Relaxed structures: SnGeSi2O8

In SnGeSi2O8, a fraction x of the Sn atoms was replaced by Hf. Every composition used one cell of 24 atoms with 2 of these sites, and the atoms and the lattice relaxed.

HfGeSi2O8 (C2), relaxed in PBE:
{"group": "C2", "cell": {"a": 7.603, "b": 7.578, "c": 7.537, "beta": 90.87}, "sites": [["Ge", "2a", 0, 0.7017, 0], ["Hf", "2b", 0, 0.3003, 0.5], ["O", "4c", 0.0732, 0.1628, 0.7061], ["O", "4c", 0.0771, 0.8315, 0.8246], ["O", "4c", 0.1713, 0.559, 0.0666], ["O", "4c", 0.1881, 0.4452, 0.4066], ["Si", "4c", 0.1995, 0.0004, 0.7676]]}
